Relaxed structures: WNbSe2Te2

In WNbSe2Te2, one Nb atom in 4 was replaced by Ta or Bi. All runs used one cell of 24 atoms, in which the atoms and the lattice relaxed.

Ta substituting for Nb in WNbSe2Te2 (P3m1), 1 in 4, relaxed in PBE+D3(BJ):
{"group": "P3m1", "cell": {"a": 6.906, "c": 13.226}, "sites": [["Nb", "3d", 0.5049, 0.0098, 0.7341], ["Se", "1a", 0, 0, 0.3865], ["Se", "1c", "2/3", "1/3", 0.6069], ["Se", "3d", 0.0001, 0.5, 0.3862], ["Se", "3d", 0.1677, 0.3354, 0.6112], ["Ta", "1a", 0, 0, 0.7315], ["Te", "1a", 0, 0, 0.1241], ["Te", "1c", "2/3", "1/3", 0.8846], ["Te", "3d", 0.0003, 0.5002, 0.1245], ["Te", "3d", 0.1663, 0.3325, 0.879], ["W", "1c", "2/3", "1/3", 0.2652], ["W", "3d", 0.1664, 0.3329, 0.2653]]}

Bi substituting for Nb in WNbSe2Te2 (P3m1), 1 in 4, relaxed in PBE+D3(BJ):
{"group": "P3m1", "cell": {"a": 7.005, "c": 13.321}, "sites": [["Bi", "1a", 0, 0, 0.7223], ["Nb", "3d", 0.012, 0.506, 0.7344], ["Se", "1a", 0, 0, 0.3854], ["Se", "1c", "2/3", "1/3", 0.6159], ["Se", "3d", 0.1833, 0.3665, 0.6017], ["Se", "3d", 0.5001, 0.0002, 0.3849], ["Te", "1a", 0, 0, 0.1277], ["Te", "1c", "2/3", "1/3", 0.8743], ["Te", "3d", 0.1777, 0.3554, 0.888], ["Te", "3d", 0.5003, 0.0007, 0.1279], ["W", "1c", "2/3", "1/3", 0.2661], ["W", "3d", 0.1665, 0.3331, 0.2659]]}
